Sc3BiSeS5 (P21/m)

Sc3BiSeS5 was derived from Sc3BiS6 (P21/m) by replacing 16.7% of the S by Se in an ordered pattern.

r2SCAN: meta-GGA DFT (VASP), gave the structure
HSE06: hybrid DFT (VASP), at the r2SCAN geometry
PBEsol: plane-wave DFT (VASP), relaxed for itself

Computing times, on virtual CPUs of a shared Intel Xeon server
Method | k-points | One run
r2SCAN (VASP) | 2×5×2 | 3.7 min on 4 CPUs
PBEsol (VASP) | 2×5×2 | 4 min on 2 CPUs
v2-sregTM (VASP) | 2×5×2 | 3.8 min on 4 CPUs
r2SCANh (VASP) | 1×3×1 | 2.7 min on 4 CPUs
HSE06 (VASP) | 1×3×1 | 3.2 min on 4 CPUs
One run is the wall time to compute the 20-atom cell from scratch, at fixed geometry with those k-points, plus any analysis of its bands, orbitals and charges, which differs between methods.

Spin-orbit coupling is left out of the properties listed below, though the crystal holds Bi. The formation energy's elemental references include the S8 molecule.

{"space_group": "P21/m (No. 11)", "abc_angstrom": [10.832, 3.85, 10.954], "angles": [90, 109.36, 90], "sites": [["S", "2e", 0.8772, 0.25, 0.0312], ["S", "2e", 0.6104, 0.25, 0.4441], ["S", "2e", 0.4788, 0.75, 0.1131], ["Se", "2e", 0.2741, 0.25, 0.2283], ["S", "2e", 0.2035, 0.25, 0.7504], ["S", "2e", 0.0793, 0.25, 0.4169], ["Sc", "2e", 0.1583, 0.75, 0.5836], ["Sc", "2e", 0.5504, 0.25, 0.6595], ["Sc", "2e", 0.667, 0.75, 0.0013], ["Bi", "2e", 0.0311, 0.75, 0.1893]]}

At 0 K, the machine-learned potential PET-OMat-S finds no imaginary vibration in a supercell of 80 atoms.

Band gap (eV): r2SCAN gives 1.75, HSE06 gives 2.34, PBEsol gives 1.30
Formation energy (eV/atom): r2SCAN gives −1.687, PBEsol gives −1.512
Volume per atom (Å³): r2SCAN gives 21.55, PBEsol gives 20.76
Harmonic-mean electron mass (m_e): r2SCAN gives 1.335, PBEsol gives 1.132

In r2SCAN the gap is direct; the valence edge is mainly S p and Se p; the conduction edge is mainly Sc d.